Trigonal Ba2Au from first principles

The starting structure is a calculated one from the Alexandria database (agm003160235).

The geometry is from r2SCAN (our DFT code, 500 eV cutoff) under symmetry constraints. Values from the hybrid HSE06 (our DFT code) follow a separate relaxation.

Computing times, on virtual CPUs of a shared Intel Xeon server
Method | k-points | One run
r2SCAN (our DFT code) | 9×9×5 | 49 s on 1 CPU
TPSS (Quantum ESPRESSO) | 9×9×5 | not given
HSE06 (our DFT code) | 7×7×4 | 68 s on 2 CPUs
HISS+SOC (our DFT code) | 7×7×4 | 3.1 min on 8 CPUs
One run is the wall time to compute the 3-atom cell from scratch, at fixed geometry with those k-points, plus any analysis of its bands, orbitals and charges, which differs between methods.

The plasma energy is the unscreened one, from the bands' slopes on the Fermi surface, which was sampled on a fine grid of its own, and not on the k-mesh. It is not the plasmon's energy, which is shifted by transitions between bands. Among metals that have been measured, Drude fits to optical data mostly come within 10% of such values for simple and noble metals. They are up to about 40% lower for transition metals and their compounds, and lower still for strongly correlated ones. The mean over directions is a root mean square. Spin-orbit coupling can matter with Au: in tests on metals with 5d elements, it lowered the plasma energy by 5% typically and 17% at most. The resistivity is only the part that phonons cause in a perfect, ordered crystal, by the Boltzmann equation with harmonic phonons and no thermal expansion. In tests, half of 74 compounds measured 1.1 to 2 times r2SCAN's value, or 1.2 to 2.1 times PBEsol's, in part from their defects. A quarter measured more, carbides often several times as much, and a few about a third less than was computed. Spin-orbit coupling is left out, and can matter with Au: in tests with Ta, W, Re, Ir and Pt, leaving it out put the resistivity 4 to 36% low. The mean over directions is the inverse of the mean conductivity, and is near a polycrystal's value. HSE06 tends to make a metal's bands too wide and its moments too large, so a GGA is often nearer to measurement.

The crystal is trigonal (P-3m1). Its primitive cell in JSON:
{"lattice_angstrom": [[4.7673, 0.0, 0.0], [-2.3837, 4.1286, 0.0], [0.0, 0.0, 7.6937]], "species": ["Ba", "Ba", "Au"], "fractional": [[0.3333, 0.6667, 0.2294], [0.6667, 0.3333, 0.7706], [0.0, 0.0, 0.0]]}

Property | r2SCAN | HSE06
Formation energy (eV/atom) | −0.560 | −0.503
Volume per atom (Å³) | 50.48 | 51.66
Resistivity from phonons at 300 K (mean over directions), in μΩ cm | 35.4 | n/a
Drude plasma energy (mean over directions), in eV | 3.00 | n/a

It has no band gap in r2SCAN, and the states at the Fermi level are mainly Ba s and Ba d. It has none in HSE06 or HISS+SOC either. LDA in the program VASP disagrees on the volume per atom, giving 44.65 Å³. Local-orbital WC in the program SIESTA disagrees on the volume per atom, giving 45.15 Å³.

At 0 K, r2SCAN finds no imaginary vibration in a supercell of 54 atoms, though the machine-learned potential PET-OMAD-S finds almost no stiffness against one strain.